Relaxed structures from a DFT study of interstitial B in Si2CN4 (Aea2)

They can include metastable forms and reference structures, such as a clean host or a free molecule. Learned potentials proposed many of the starting structures, and made any amorphous part.

A periodic cell (BC12N48Si24, charge +3), relaxed in r2SCAN:
85
Lattice="10.9346 0 0 5.4673 -6.963 -7.2743 5.4673 6.963 -7.2743" pbc="T T T"
C 10.838 -0.06 -14.295
C 16.512 -0.01 -14.225
N 19.625 1.43 -12.526
C 19.506 0.164 -12.27
N 19.441 -0.987 -12.043
N 13.399 1.113 -11.954
C 13.623 -0.073 -11.886
N 13.818 -1.257 -11.779
Si 13.115 -4.21 -9.698
Si 7.678 -4.101 -9.716
Si 10.414 -2.812 -9.677
Si 15.832 -2.838 -9.746
Si 11.433 2.797 -9.657
Si 16.958 2.753 -9.694
Si 14.184 4.102 -9.713
Si 8.718 4.205 -9.633
N 16.283 -1.241 -9.542
C 16.452 -0.051 -9.494
N 10.868 -1.219 -9.372
C 10.936 -0.014 -9.412
N 16.647 1.134 -9.392
N 10.995 1.191 -9.406
N 11.583 -3.869 -8.96
N 17.057 -3.803 -8.962
N 14.321 -3.171 -8.964
N 8.867 -3.124 -8.956
N 12.968 3.147 -8.951
N 15.709 3.713 -8.974
N 7.518 3.178 -8.947
N 10.248 3.831 -8.941
Si 6.07 -4.157 -7.337
Si 11.437 -4.169 -7.275
Si 8.719 -2.808 -7.269
Si 14.133 -2.721 -7.344
Si 7.683 2.788 -7.274
Si 13.115 2.814 -7.28
Si 15.864 4.007 -7.316
Si 10.396 4.159 -7.252
N 16.278 5.748 -7.154
N 14.278 -1.104 -7.008
C 8.185 -0.024 -6.992
C 13.902 0.054 -7.028
N 8.024 1.169 -7.003
N 13.578 1.208 -6.986
N 11.382 -5.809 -6.872
N 8.338 -1.219 -6.914
N 10.757 5.784 -6.948
N 5.313 -5.753 -6.839
N 7.481 -3.812 -6.525
N 12.886 -3.534 -6.534
N 10.19 -3.266 -6.52
N 6.153 3.158 -6.516
N 11.61 3.152 -6.527
N 8.872 3.781 -6.527
N 14.342 3.837 -6.544
N 15.542 -3.58 -6.407
B 15.221 -5.041 -6.106
Si 13.117 -3.904 -4.891
Si 10.375 -2.872 -4.858
N 5.481 -1.228 -4.889
Si 11.46 2.765 -4.859
Si 14.212 4.15 -4.867
Si 7.644 -4.208 -4.834
Si 4.959 -2.791 -4.771
C 5.491 -0.019 -4.755
Si 5.97 2.798 -4.838
Si 8.705 4.087 -4.846
N 10.813 -1.266 -4.593
C 11.017 -0.073 -4.615
N 11.253 1.112 -4.576
N 5.509 1.174 -4.604
N 11.625 -3.886 -4.115
N 6.117 -3.834 -4.08
N 8.87 -3.249 -4.105
N 3.406 -3.053 -4.066
N 7.488 3.103 -4.099
N 12.957 3.289 -4.103
N 10.21 3.679 -4.108
N 4.773 3.838 -4.104
N 8.393 -1.228 -2.167
C 8.243 -0.032 -2.17
N 2.871 -1.143 -2.091
C 2.712 0.049 -2.15
N 2.531 1.243 -2.127
N 8.127 1.169 -2.083

A periodic cell (BC12N48Si24, charge +1), relaxed in r2SCAN:
85
Lattice="10.9346 0 0 5.4673 -6.963 -7.2743 5.4673 6.963 -7.2743" pbc="T T T"
C 16.389 0.024 -14.293
N 13.513 1.262 -11.974
C 19.124 -0.064 -11.851
C 13.61 0.062 -11.902
N 19.217 -1.27 -11.822
N 13.699 -1.14 -11.793
N 19.02 1.137 -11.821
Si 10.435 -2.841 -9.679
Si 15.788 -2.655 -9.677
Si 11.423 2.819 -9.682
Si 16.982 2.768 -9.678
Si 8.736 4.165 -9.683
Si 13.165 -4.19 -9.65
Si 7.592 -4.024 -9.618
Si 14.186 4.097 -9.636
C 10.89 -0.003 -9.467
N 10.717 -1.197 -9.444
N 15.804 -0.981 -9.437
C 16.403 0.064 -9.42
N 11.053 1.193 -9.433
N 17 1.114 -9.348
N 11.65 -3.792 -8.913
N 17.14 -3.363 -8.907
N 8.947 -3.283 -8.901
N 14.366 -3.222 -8.894
N 12.914 3.19 -8.902
N 7.466 3.371 -8.881
N 15.641 3.508 -8.902
N 10.217 3.811 -8.908
B 6.379 -6.155 -8.011
C 5.998 6.338 -7.652
Si 8.788 -2.742 -7.256
N 5.638 -5.409 -7.194
Si 11.46 -4.137 -7.233
Si 5.978 -3.77 -7.238
Si 14.121 -2.793 -7.242
N 8.475 -1.092 -7.212
C 8.401 0.106 -7.189
Si 13.054 2.776 -7.236
Si 7.726 2.859 -7.244
Si 15.827 3.774 -7.24
Si 10.392 4.177 -7.223
N 5.458 5.431 -7.166
N 13.456 -1.247 -7.098
C 13.459 -0.043 -7.074
N 8.359 1.312 -7.134
N 10.98 -5.736 -6.978
N 13.439 1.16 -6.992
N 10.846 5.783 -7.008
N 12.994 -3.862 -6.49
N 7.5 -3.537 -6.459
N 10.275 -3.121 -6.478
N 15.666 -2.879 -6.469
N 6.171 2.963 -6.47
N 11.565 3.16 -6.463
N 14.328 3.679 -6.47
N 8.852 3.913 -6.482
Si 13.141 -4.209 -4.822
Si 7.651 -4.06 -4.836
Si 4.896 -2.758 -4.773
Si 10.415 -2.813 -4.79
Si 6.03 2.767 -4.765
Si 11.404 2.824 -4.781
Si 14.188 4.081 -4.799
Si 8.696 4.222 -4.799
N 10.841 -1.195 -4.47
C 10.89 0.012 -4.511
N 10.945 1.221 -4.469
C 5.448 -0.004 -4.365
N 5.644 1.182 -4.366
N 5.229 -1.184 -4.265
N 6.12 -3.77 -4.082
N 11.616 -3.842 -4.074
N 3.381 -3.183 -4.058
N 7.541 3.167 -4.053
N 4.796 3.776 -4.086
N 10.239 3.895 -4.069
N 8.883 -3.137 -4.047
N 12.975 3.073 -4.042
N 2.992 -1.029 -2.28
N 8 1.123 -2.152
C 8.279 -0.048 -2.099
C 2.57 0.061 -2.137
N 8.573 -1.219 -1.993
N 1.968 1.145 -1.809

A periodic cell (BC12N48Si24, charge -1), relaxed in r2SCAN:
85
Lattice="10.9346 0 0 5.4673 -6.963 -7.2743 5.4673 6.963 -7.2743" pbc="T T T"
C 16.412 -0.014 -14.298
B 12.023 -0.129 -13.635
C 13.098 -0.102 -12.434
N 13.642 -1.215 -11.998
C 19.142 0.036 -11.854
N 13.382 1.078 -11.9
N 19.328 -1.154 -11.781
N 18.953 1.225 -11.84
Si 13.134 -4.157 -9.703
Si 7.661 -4.133 -9.71
Si 10.407 -2.819 -9.688
Si 15.858 -2.8 -9.712
Si 11.488 2.809 -9.69
Si 16.914 2.85 -9.685
Si 8.748 4.145 -9.69
Si 14.197 4.136 -9.711
C 16.373 0.024 -9.461
N 10.795 -1.2 -9.415
N 16.273 -1.18 -9.408
C 10.95 -0.004 -9.435
N 11.084 1.193 -9.381
N 16.493 1.226 -9.437
N 17.065 -3.819 -8.958
N 14.347 -3.173 -8.95
N 7.516 3.177 -8.954
N 10.266 3.785 -8.953
N 11.615 -3.8 -8.943
N 8.879 -3.171 -8.95
N 13.003 3.166 -8.93
N 15.732 3.876 -8.927
Si 6.027 -4.213 -7.272
Si 11.463 -4.154 -7.266
Si 8.725 -2.828 -7.267
Si 14.21 -2.826 -7.274
Si 7.667 2.814 -7.275
Si 13.183 2.844 -7.254
Si 10.414 4.122 -7.271
C 15.758 -6.829 -7.194
Si 15.92 4.259 -7.239
N 5.895 -5.941 -7.022
N 11.115 -5.783 -6.986
N 8.4 -1.193 -7.001
N 13.91 -1.174 -6.997
C 8.161 -0.014 -7.042
C 13.753 0.024 -7.012
N 7.911 1.163 -7.025
N 13.609 1.224 -6.96
N 10.779 5.755 -7.015
N 5.529 5.9 -6.933
N 7.512 -3.78 -6.528
N 12.967 -3.753 -6.516
N 15.703 -3.281 -6.524
N 10.243 -3.189 -6.523
N 6.167 3.226 -6.517
N 11.651 3.173 -6.522
N 8.922 3.71 -6.536
N 14.373 3.887 -6.524
Si 7.661 -4.278 -4.853
Si 4.956 -2.848 -4.859
Si 8.664 4.209 -4.875
Si 13.13 -4.11 -4.84
Si 10.37 -2.828 -4.845
Si 5.999 2.822 -4.848
Si 11.445 2.843 -4.844
Si 14.204 4.188 -4.834
N 5.329 -1.203 -4.702
C 5.453 -0.004 -4.688
N 10.683 -1.176 -4.605
C 10.895 0.012 -4.618
N 5.566 1.197 -4.631
N 11.108 1.201 -4.577
N 6.159 -3.783 -4.08
N 11.624 -3.741 -4.085
N 8.884 -3.256 -4.095
N 3.427 -3.153 -4.098
N 7.517 3.124 -4.1
N 12.972 3.215 -4.106
N 4.781 3.793 -4.091
N 10.22 3.818 -4.115
N 8.279 -1.211 -2.248
C 2.761 0.008 -2.208
C 8.158 -0.012 -2.209
N 2.612 1.203 -2.228
N 2.914 -1.187 -2.13
N 8.01 1.181 -2.142

A periodic cell (BC12N48Si24, charge -3), relaxed in r2SCAN:
85
Lattice="10.9346 0 0 5.4673 -6.963 -7.2743 5.4673 6.963 -7.2743" pbc="T T T"
C 16.4 0.015 -14.27
C 21.075 0.073 -13.68
C 20.044 0.127 -12.681
N 19.629 1.343 -12.231
N 19.488 -1.008 -12.144
N 13.822 -1.239 -11.871
C 13.635 -0.048 -11.871
N 13.458 1.145 -11.794
Si 7.643 -4.274 -9.658
Si 13.107 -4.14 -9.683
Si 10.351 -2.812 -9.694
Si 15.865 -2.846 -9.695
Si 16.975 2.774 -9.7
Si 11.417 2.861 -9.664
Si 14.231 4.132 -9.701
N 16.183 -1.193 -9.565
Si 8.624 4.317 -9.632
C 16.347 -0.005 -9.485
N 10.718 -1.168 -9.389
C 10.879 0.029 -9.418
N 11.064 1.224 -9.356
N 16.472 1.187 -9.342
N 14.334 -3.172 -8.951
N 7.558 3.042 -8.956
N 12.976 3.2 -8.95
N 15.764 3.811 -8.974
N 11.6 -3.76 -8.942
N 17.059 -3.754 -8.904
N 8.868 -3.23 -8.924
N 10.226 3.875 -8.933
Si 5.924 -4.247 -7.25
Si 11.482 -4.12 -7.261
Si 8.691 -2.894 -7.257
Si 14.208 -2.801 -7.267
Si 7.655 2.776 -7.275
Si 13.155 2.863 -7.267
Si 10.383 4.174 -7.256
Si 15.894 4.24 -7.283
N 5.533 -5.913 -7.079
N 13.989 -1.132 -7.068
C 13.704 0.039 -7.066
N 5.327 5.914 -7.071
N 11.188 -5.771 -7.026
N 8.315 -1.254 -6.98
C 8.143 -0.059 -6.988
N 13.425 1.209 -7.022
N 7.964 1.134 -6.923
N 10.675 5.802 -6.903
N 7.474 -3.86 -6.499
N 12.946 -3.661 -6.52
N 10.216 -3.224 -6.507
N 15.699 -3.195 -6.495
N 6.163 3.221 -6.521
N 11.636 3.223 -6.518
N 8.895 3.71 -6.508
N 14.4 3.77 -6.548
Si 13.316 -4.256 -4.877
Si 14.204 4.342 -4.879
Si 7.643 -4.18 -4.822
Si 10.463 -2.9 -4.832
Si 4.899 -2.812 -4.813
Si 5.961 2.845 -4.849
Si 11.525 2.822 -4.838
Si 8.73 4.086 -4.845
C 5.482 0.007 -4.654
N 11.183 1.15 -4.657
N 5.417 -1.196 -4.64
N 10.819 -1.244 -4.598
C 11.012 -0.047 -4.638
N 5.579 1.21 -4.636
N 11.676 -3.917 -4.119
N 6.139 -3.78 -4.068
N 8.912 -3.233 -4.095
N 3.378 -3.033 -4.056
N 7.498 3.148 -4.092
N 13 3.257 -4.071
N 10.232 3.706 -4.088
N 4.775 3.808 -4.088
N 8.377 -1.192 -2.225
C 8.2 0 -2.2
N 8.004 1.19 -2.15
N 2.411 1.102 -2.055
N 2.599 -1.206 -1.869
C 1.979 -0.066 -1.544
B 0.75 -0.072 -0.496

A periodic cell (BC12N48Si24, atomic moments summing to 0.6 μB), relaxed in r2SCAN:
85
Lattice="10.9346 0 0 5.4673 -6.963 -7.2743 5.4673 6.963 -7.2743" pbc="T T T"
C 16.373 0.029 -14.264
C 19.143 -0.027 -11.858
C 13.593 0.051 -11.891
N 13.5 1.253 -11.924
N 13.682 -1.152 -11.809
N 19.264 -1.23 -11.842
N 19.013 1.171 -11.815
Si 10.421 -2.829 -9.673
Si 15.784 -2.683 -9.671
Si 11.39 2.842 -9.665
Si 16.983 2.755 -9.673
Si 8.691 4.278 -9.656
Si 13.144 -4.194 -9.649
Si 7.591 -4.08 -9.615
Si 14.179 4.089 -9.637
N 10.755 -1.187 -9.441
N 15.77 -1.005 -9.446
C 10.887 0.013 -9.446
C 16.365 0.043 -9.435
N 16.956 1.094 -9.369
N 11.014 1.213 -9.394
N 11.635 -3.785 -8.907
N 17.131 -3.38 -8.904
N 8.929 -3.248 -8.909
N 14.348 -3.235 -8.892
N 12.902 3.193 -8.9
N 7.479 3.305 -8.892
N 15.631 3.494 -8.908
N 10.202 3.848 -8.902
B 6.524 -6.183 -8.07
C 6.158 6.285 -7.729
Si 8.769 -2.755 -7.255
Si 7.713 2.845 -7.252
Si 15.842 3.807 -7.252
N 5.522 5.431 -7.25
N 5.715 -5.498 -7.231
Si 11.448 -4.132 -7.228
Si 5.976 -3.86 -7.247
Si 14.132 -2.808 -7.237
N 8.447 -1.108 -7.158
Si 13.058 2.795 -7.232
Si 10.373 4.191 -7.222
N 13.556 -1.228 -7.062
C 13.51 -0.026 -7.051
C 8.363 0.088 -7.134
N 8.313 1.291 -7.069
N 10.982 -5.732 -6.971
N 13.446 1.178 -6.987
N 10.828 5.79 -6.943
N 12.975 -3.836 -6.479
N 7.49 -3.557 -6.454
N 10.261 -3.124 -6.473
N 15.662 -2.971 -6.463
N 6.163 2.973 -6.462
N 11.568 3.184 -6.467
N 14.334 3.71 -6.476
N 8.841 3.889 -6.476
Si 13.132 -4.171 -4.803
Si 7.628 -4.074 -4.831
Si 4.879 -2.772 -4.77
Si 10.394 -2.806 -4.785
Si 6.02 2.766 -4.759
Si 11.419 2.833 -4.785
Si 14.189 4.106 -4.799
Si 8.696 4.211 -4.797
N 10.802 -1.186 -4.483
C 10.891 0.018 -4.524
N 10.972 1.224 -4.5
N 5.264 -1.189 -4.353
C 5.45 -0.003 -4.399
N 5.65 1.183 -4.366
N 6.104 -3.773 -4.068
N 11.597 -3.828 -4.067
N 4.791 3.781 -4.081
N 10.234 3.876 -4.066
N 3.363 -3.148 -4.045
N 8.862 -3.145 -4.048
N 12.974 3.116 -4.047
N 7.534 3.169 -4.05
C 2.784 0.156 -2.394
N 2.822 -1.059 -2.094
C 8.265 -0.052 -2.094
N 7.986 1.119 -2.142
N 8.552 -1.225 -1.995
N 2.048 1.163 -1.845

A periodic cell (BC12N48Si24, charge +2, atomic moments summing to 0.5 μB), relaxed in r2SCAN:
85
Lattice="10.9346 0 0 5.4673 -6.963 -7.2743 5.4673 6.963 -7.2743" pbc="T T T"
C 10.9 -0.073 -14.279
C 16.491 0.017 -14.241
N 19.559 1.415 -12.549
C 19.493 0.184 -12.2
N 19.445 -0.987 -11.982
C 13.637 -0.066 -11.86
N 13.416 1.121 -11.89
N 13.841 -1.25 -11.78
Si 13.116 -4.192 -9.698
Si 7.686 -4.109 -9.724
Si 15.85 -2.863 -9.734
Si 10.403 -2.799 -9.682
Si 16.964 2.74 -9.694
Si 11.442 2.818 -9.651
Si 14.204 4.11 -9.7
Si 8.714 4.189 -9.642
N 16.332 -1.271 -9.519
C 16.475 -0.076 -9.493
N 10.823 -1.195 -9.372
C 10.918 0.008 -9.406
N 16.646 1.115 -9.414
N 11.006 1.21 -9.384
N 11.591 -3.828 -8.96
N 17.069 -3.841 -8.953
N 14.327 -3.163 -8.969
N 15.725 3.704 -8.965
N 8.864 -3.132 -8.946
N 7.526 3.152 -8.941
N 12.975 3.167 -8.942
N 10.25 3.846 -8.936
Si 6.049 -4.199 -7.316
Si 11.447 -4.131 -7.277
Si 8.706 -2.827 -7.259
Si 14.155 -2.729 -7.334
Si 7.689 2.774 -7.265
Si 13.13 2.836 -7.268
Si 15.888 4.035 -7.302
Si 10.393 4.179 -7.249
N 14.272 -1.087 -7.055
N 5.43 5.712 -7.069
C 8.185 -0.04 -6.986
C 13.881 0.064 -7.047
N 8.076 1.158 -6.999
N 13.541 1.214 -6.983
N 5.311 -5.782 -6.883
N 11.35 -5.78 -6.91
N 8.289 -1.241 -6.906
N 10.732 5.811 -6.949
N 7.481 -3.847 -6.521
N 12.87 -3.487 -6.513
N 10.188 -3.25 -6.515
N 6.151 3.108 -6.522
N 11.617 3.184 -6.524
N 8.874 3.781 -6.52
N 14.357 3.845 -6.534
B 15.024 -5.064 -6.373
N 15.544 -3.548 -6.434
Si 13.132 -3.955 -4.894
Si 10.384 -2.866 -4.851
Si 11.472 2.783 -4.861
Si 14.212 4.205 -4.86
Si 7.649 -4.206 -4.822
Si 4.953 -2.833 -4.795
N 5.435 -1.241 -4.841
Si 5.963 2.784 -4.838
Si 8.707 4.088 -4.838
C 5.471 -0.034 -4.719
N 10.819 -1.255 -4.59
C 11.023 -0.062 -4.623
N 11.255 1.124 -4.599
N 5.512 1.162 -4.574
N 11.628 -3.888 -4.114
N 6.134 -3.825 -4.068
N 8.879 -3.241 -4.095
N 3.411 -3.089 -4.063
N 7.482 3.115 -4.1
N 12.962 3.302 -4.104
N 10.213 3.677 -4.104
N 4.777 3.835 -4.103
N 8.439 -1.217 -2.157
C 2.721 0.033 -2.185
C 8.242 -0.027 -2.188
N 2.603 1.235 -2.203
N 2.823 -1.165 -2.096
N 8.072 1.167 -2.139

A periodic cell (BC12N48Si24, charge +3), relaxed in r2SCAN:
85
Lattice="10.9346 0 0 5.4673 -6.963 -7.2743 5.4673 6.963 -7.2743" pbc="T T T"
C 10.95 -0.129 -14.409
C 16.342 0.051 -14.225
N 19.282 -1.13 -11.99
N 13.829 -1.322 -11.886
C 19.206 0.07 -11.939
C 13.667 -0.149 -11.778
N 19.145 1.272 -11.836
N 13.502 1.05 -11.596
N 10.24 -3.068 -11.304
Si 15.911 -2.909 -9.675
N 11.091 1.375 -9.734
Si 17.016 2.692 -9.699
Si 11.546 2.981 -9.678
B 14.345 3.506 -9.692
Si 7.719 -4.105 -9.643
Si 13.076 -4.046 -9.617
Si 10.365 -2.64 -9.619
C 10.91 0.186 -9.585
Si 8.763 4.211 -9.643
N 16.402 -1.316 -9.46
C 16.582 -0.128 -9.478
N 10.717 -0.992 -9.415
N 16.797 1.058 -9.429
N 13.109 3.239 -8.984
N 15.633 3.514 -9.021
N 17.095 -3.925 -8.908
N 11.578 -3.625 -8.879
N 14.359 -3.126 -8.938
N 7.576 3.138 -8.916
N 10.325 3.918 -8.924
N 8.827 -2.982 -8.829
Si 15.853 4.033 -7.364
N 16.271 5.661 -7.358
Si 14.242 -2.786 -7.26
Si 13.188 2.826 -7.278
Si 6.001 -4.32 -7.249
Si 11.465 -4.093 -7.219
N 13.49 1.171 -7.171
Si 7.674 2.756 -7.245
Si 10.431 4.187 -7.213
Si 8.719 -2.882 -7.12
N 11.083 -5.721 -6.975
C 13.777 0.011 -7.04
N 5.637 -5.917 -6.872
N 14.091 -1.148 -6.853
N 7.917 0.969 -6.894
N 10.644 5.827 -6.87
N 7.565 -4.001 -6.493
N 12.991 -3.706 -6.5
N 15.751 -3.271 -6.517
C 8.004 -0.151 -6.52
N 6.157 3.127 -6.507
N 11.685 3.218 -6.524
N 8.935 3.627 -6.492
N 14.406 3.739 -6.495
N 10.251 -3.128 -6.415
N 8.077 -1.376 -6.117
Si 4.906 -2.78 -4.908
Si 7.755 -4.394 -4.846
Si 13.193 -4.116 -4.844
Si 11.546 2.801 -4.843
Si 5.947 2.919 -4.806
Si 8.761 3.997 -4.821
Si 14.201 4.207 -4.845
Si 10.47 -2.794 -4.736
N 5.692 -1.196 -4.692
C 5.494 0.052 -4.671
N 11.32 1.134 -4.666
N 5.465 1.226 -4.572
C 11.03 -0.024 -4.549
Si 7.458 -1.852 -4.356
N 10.726 -1.186 -4.388
N 11.666 -3.822 -4.073
N 6.38 -3.441 -4.112
N 3.468 -3.089 -4.073
N 7.483 3.106 -4.058
N 10.255 3.65 -4.066
N 8.845 -3.207 -4.003
N 13.014 3.242 -4.044
N 7.909 -0.844 -3.125
C 7.881 0.238 -2.571
N 2.857 -1.142 -2.119
C 2.834 0.069 -2.142
N 2.831 1.279 -2.121
N 7.922 1.273 -1.96

A periodic cell (BC12N48Si24, charge +1), relaxed in r2SCAN:
85
Lattice="10.9346 0 0 5.4673 -6.963 -7.2743 5.4673 6.963 -7.2743" pbc="T T T"
C 16.422 0.06 -14.4
C 10.919 0.034 -14.311
N 19.347 -1.203 -11.883
C 19.133 -0.018 -11.86
C 13.685 0.067 -11.905
N 13.621 1.269 -11.936
N 13.77 -1.135 -11.831
N 18.904 1.167 -11.791
Si 13.169 -4.238 -9.715
Si 7.654 -4.124 -9.689
Si 10.423 -2.911 -9.704
Si 15.844 -2.776 -9.678
Si 11.45 2.691 -9.727
Si 16.909 2.862 -9.683
Si 14.134 4.074 -9.663
Si 8.744 4.165 -9.719
C 10.96 -0.118 -9.495
N 11.006 1.087 -9.506
N 10.915 -1.32 -9.424
N 16.147 -1.138 -9.376
C 16.359 0.049 -9.4
N 16.566 1.239 -9.361
N 7.49 3.27 -8.952
N 10.249 3.694 -8.976
N 15.68 3.844 -8.951
N 11.605 -3.939 -8.938
N 17.082 -3.735 -8.948
N 8.895 -3.173 -8.946
N 14.337 -3.217 -8.944
N 12.973 3.002 -8.948
N 11.184 5.817 -7.532
Si 6.004 -4.114 -7.278
Si 14.173 -2.875 -7.27
Si 8.722 -2.726 -7.291
Si 7.688 2.922 -7.282
Si 10.428 4.081 -7.331
Si 15.839 4.181 -7.268
Si 11.423 -4.073 -7.241
Si 13.135 2.732 -7.247
N 8.395 -1.08 -7.101
C 8.262 0.119 -7.075
N 5.741 -5.76 -7.003
N 13.74 -1.271 -6.967
C 13.59 -0.076 -6.962
N 8.143 1.32 -7.001
N 16.092 5.826 -7.008
N 10.909 -5.761 -6.867
N 13.425 1.117 -6.885
N 12.955 -3.868 -6.514
N 7.497 -3.669 -6.525
N 15.689 -3.199 -6.52
N 10.234 -3.091 -6.503
N 11.626 3.208 -6.509
N 6.172 3.257 -6.536
N 14.341 3.74 -6.525
N 8.914 3.953 -6.545
Si 7.668 -4.09 -4.87
Si 6.019 2.811 -4.879
Si 13.105 -4.169 -4.818
Si 4.928 -2.835 -4.849
Si 10.383 -2.75 -4.806
Si 11.436 2.862 -4.822
Si 14.199 4.114 -4.846
Si 8.712 4.214 -4.829
C 5.512 -0.028 -4.665
N 5.694 1.162 -4.703
N 5.341 -1.22 -4.562
C 10.885 0.059 -4.572
N 11.01 1.255 -4.587
N 10.769 -1.141 -4.504
N 6.141 -3.829 -4.107
N 11.585 -3.771 -4.094
N 3.399 -3.179 -4.112
N 8.844 -3.095 -4.079
N 7.515 3.195 -4.105
N 12.959 3.19 -4.089
N 4.77 3.712 -4.102
N 10.239 3.877 -4.099
N 8.239 1.099 -2.41
C 2.79 0.023 -2.191
N 2.526 1.197 -2.176
N 3.087 -1.148 -2.132
N 7.919 -1.348 -1.929
C 7.678 0.085 -1.928
B 6.81 -0.89 -1.216

A periodic cell (BC12N48Si24, atomic moments summing to 0.6 μB), relaxed in r2SCAN:
85
Lattice="10.9346 0 0 5.4673 -6.963 -7.2743 5.4673 6.963 -7.2743" pbc="T T T"
C 16.397 -0.003 -14.34
C 10.899 0.051 -14.328
N 13.818 -1.193 -11.864
C 19.121 -0.051 -11.879
C 13.661 -0.001 -11.933
N 18.842 1.124 -11.871
N 13.5 1.192 -11.941
N 19.393 -1.224 -11.823
Si 8.762 4.158 -9.754
Si 7.654 -4.165 -9.69
Si 13.168 -4.144 -9.719
Si 10.425 -2.881 -9.734
Si 15.867 -2.746 -9.719
Si 11.47 2.777 -9.723
Si 16.922 2.907 -9.717
Si 14.166 4.156 -9.726
N 10.817 -1.248 -9.509
N 16.191 -1.102 -9.49
C 10.955 -0.051 -9.532
C 16.412 0.084 -9.48
N 11.095 1.149 -9.502
N 16.633 1.27 -9.416
N 11.64 -3.836 -8.965
N 17.085 -3.703 -8.967
N 8.909 -3.213 -8.973
N 14.351 -3.128 -8.965
N 12.981 3.149 -8.972
N 7.48 3.373 -8.966
N 10.248 3.748 -8.973
N 15.689 3.854 -8.969
Si 11.46 -4.158 -7.285
Si 5.999 -4.099 -7.305
Si 8.742 -2.781 -7.314
Si 14.18 -2.809 -7.28
N 8.131 1.254 -7.256
Si 13.149 2.812 -7.291
Si 7.681 2.879 -7.323
Si 10.426 4.129 -7.299
Si 15.87 4.186 -7.283
C 8.239 0.055 -7.185
N 8.368 -1.144 -7.099
N 10.819 5.76 -7.1
N 11.033 -5.766 -6.982
N 5.585 -5.715 -7.036
N 13.733 -1.212 -6.951
C 13.639 -0.01 -7.026
N 13.535 1.189 -7.03
N 16.191 5.822 -7.001
N 7.517 -3.742 -6.556
N 10.258 -3.146 -6.554
N 6.177 3.224 -6.558
N 12.99 -3.833 -6.545
N 15.72 -3.121 -6.548
N 11.634 3.166 -6.537
N 8.908 3.812 -6.544
N 14.359 3.787 -6.541
Si 13.112 -4.197 -4.868
Si 7.679 -4.14 -4.894
Si 4.929 -2.865 -4.868
Si 10.385 -2.793 -4.876
N 5.915 1.057 -4.903
Si 6.041 2.746 -4.9
Si 11.476 2.833 -4.851
Si 14.225 4.1 -4.852
Si 8.741 4.151 -4.864
N 10.643 -1.152 -4.589
C 10.893 0.027 -4.612
N 11.126 1.208 -4.57
N 5.063 -1.195 -4.392
C 5.198 0.219 -4.308
N 6.17 -3.79 -4.124
N 11.618 -3.737 -4.125
N 3.43 -3.282 -4.123
N 8.884 -3.191 -4.121
N 7.538 3.168 -4.121
N 12.99 3.161 -4.1
N 4.793 3.675 -4.121
N 10.264 3.823 -4.116
B 4.224 -0.534 -3.462
N 3.244 -1.015 -2.545
N 8.22 -1.203 -2.218
C 8.182 0.004 -2.222
N 8.135 1.208 -2.161
N 2.451 1.164 -2.093
C 2.483 -0.056 -1.906

A periodic cell (BC12N48Si24, charge -3), relaxed in r2SCAN:
85
Lattice="10.9346 0 0 5.4673 -6.963 -7.2743 5.4673 6.963 -7.2743" pbc="T T T"
C 10.941 0.027 -14.285
N 19.216 -1.21 -11.866
N 13.865 -1.144 -11.878
C 19.064 -0.015 -11.909
C 13.728 0.053 -11.917
N 13.581 1.25 -11.875
N 18.917 1.181 -11.874
Si 7.666 -4.295 -9.713
Si 13.153 -4.043 -9.729
Si 10.371 -2.794 -9.74
Si 15.906 -2.793 -9.708
Si 11.494 2.833 -9.741
Si 16.933 2.86 -9.705
Si 8.716 4.182 -9.724
Si 14.227 4.235 -9.712
N 16.314 -1.161 -9.486
N 10.537 -1.115 -9.492
C 10.95 0.018 -9.524
C 16.389 0.042 -9.504
N 11.367 1.15 -9.506
N 16.454 1.246 -9.461
N 11.677 -3.599 -8.983
N 8.891 -3.25 -8.979
N 14.381 -3.089 -8.957
N 7.512 3.137 -8.96
N 12.993 3.28 -8.976
N 10.212 3.645 -8.989
N 17.095 -3.764 -8.945
N 15.731 3.845 -8.944
Si 11.452 -4.222 -7.364
Si 10.401 4.256 -7.373
N 11.087 -5.804 -7.309
Si 5.969 -4.097 -7.264
Si 8.747 -2.86 -7.317
Si 14.198 -2.772 -7.265
Si 7.675 2.809 -7.277
Si 13.127 2.899 -7.303
Si 15.915 4.148 -7.244
N 10.767 5.848 -7.242
N 8.383 -1.217 -7.081
C 8.234 -0.019 -7.075
C 13.628 0.054 -7.07
N 13.49 1.254 -7.075
N 5.539 -5.728 -6.968
N 13.746 -1.146 -7.026
N 8.103 1.179 -7.026
N 5.383 5.783 -6.964
N 12.978 -3.786 -6.566
N 10.253 -3.21 -6.553
N 11.621 3.262 -6.562
N 8.894 3.804 -6.557
N 7.509 -3.776 -6.54
N 15.725 -3.069 -6.507
N 6.146 3.102 -6.5
N 14.367 3.823 -6.54
Si 7.676 -4.096 -4.861
Si 13.132 -4.139 -4.887
Si 10.421 -2.806 -4.897
Si 11.461 2.858 -4.902
Si 14.187 4.138 -4.852
Si 8.751 4.181 -4.894
Si 4.936 -2.65 -4.785
Si 5.989 2.691 -4.77
N 10.81 -1.172 -4.681
C 10.918 0.03 -4.721
N 10.996 1.232 -4.741
N 5.282 -1.098 -4.394
N 5.685 1.2 -4.182
N 6.162 -3.758 -4.135
N 11.618 -3.764 -4.113
N 3.407 -3.203 -4.132
N 8.901 -3.114 -4.116
N 12.973 3.146 -4.125
N 7.54 3.235 -4.131
N 4.785 3.833 -4.143
N 10.26 3.818 -4.112
C 5.319 0.023 -3.692
N 2.794 -1.225 -2.176
N 8.449 -1.085 -2.197
C 3.164 0.047 -2.197
B 4.738 0.057 -2.171
C 8.265 0.109 -2.2
N 2.312 1.046 -2.234
N 8.116 1.303 -2.144
C 5.306 0.025 -0.645
